NaPbIrH6 (F-43m)

The starting structure is a calculated one, made by putting other elements into a structure from the Materials Project or the Crystallography Open Database and relaxing it with the learned potential PET-OMat.

Method
We optimised the atoms and lattice with plane-wave HSE06 in our DFT code, keeping the symmetry. For comparison we relaxed it with r2SCAN (our DFT code).

Computing times, on virtual CPUs of a shared Intel Xeon server
Method | k-points | One run
HSE06 (our DFT code) | 6×6×6 | 80 s on 2 CPUs
HSE06 (VASP) | 3×3×3 | not given
r2SCAN (our DFT code) | 6×6×6 | 29 s on 1 CPU
r2SCAN+rVV10 (our DFT code) | 6×6×6 | 13 s on 1 CPU
TASK (VASP) | 6×6×6 | not given
LC-ωPBE (our DFT code) | 3×3×3 | 35 s on 1 CPU
RPA@r2SCAN (VASP) | n/a | not given
One run is the wall time to compute the 9-atom cell from scratch, at fixed geometry with those k-points, plus any analysis of its bands, orbitals and charges, which differs between methods. Semilocal runs correct the energies, forces and stresses of HSE06 (VASP) and LC-ωPBE (our DFT code) for a coarse k-mesh, and a single run's time leaves them out. The RPA's time for a cell covers about twenty starts of its program, on the primitive cell and several k-meshes, which count as one run.

Spin-orbit coupling is left out of the properties listed below, though the crystal holds Ir and Pb.

Properties
Property | HSE06 | r2SCAN
Band gap (eV) | 2.95 | 2.33
Formation energy (eV/atom) | −0.219 | −0.216
Volume per atom (Å³) | 11.43 | 11.40
Harmonic-mean electron mass (m_e) | n/a | 0.489

In HSE06 the gap is nearly direct. LC-ωPBE typically makes a semiconductor's gap 4.5 eV too wide. The hybrid LC-ωPBE in our DFT code disagrees on the band gap, giving 7.62 eV. LDA in the program VASP disagrees on the band gap, giving 1.59 eV.

Stability
At 0 K, HSE06 finds no imaginary vibration at the zone centre, though the machine-learned potential SevenNet-0 finds almost no stiffness against one strain. The RPA's numerical error is about 5 meV per atom in a crystal with a clear gap and 15 in one without, or at times three times that, so it doesn't resolve smaller differences. In RPA@r2SCAN (VASP), at the HSE06 geometry, this crystal's formation energy from the elements is −0.115 eV/atom.

Structure
The crystal is cubic (F-43m). Its primitive cell in JSON:
{"lattice_angstrom": [[0.0, 3.7185, 3.7185], [3.7185, 0.0, 3.7185], [3.7185, 3.7185, 0.0]], "species": ["H", "H", "H", "H", "H", "H", "Na", "Ir", "Pb"], "fractional": [[0.9748, 0.5252, 0.5252], [0.9748, 0.9748, 0.5252], [0.5252, 0.9748, 0.9748], [0.5252, 0.5252, 0.9748], [0.5252, 0.9748, 0.5252], [0.9748, 0.5252, 0.9748], [0.0, 0.0, 0.0], [0.75, 0.75, 0.75], [0.5, 0.5, 0.5]]}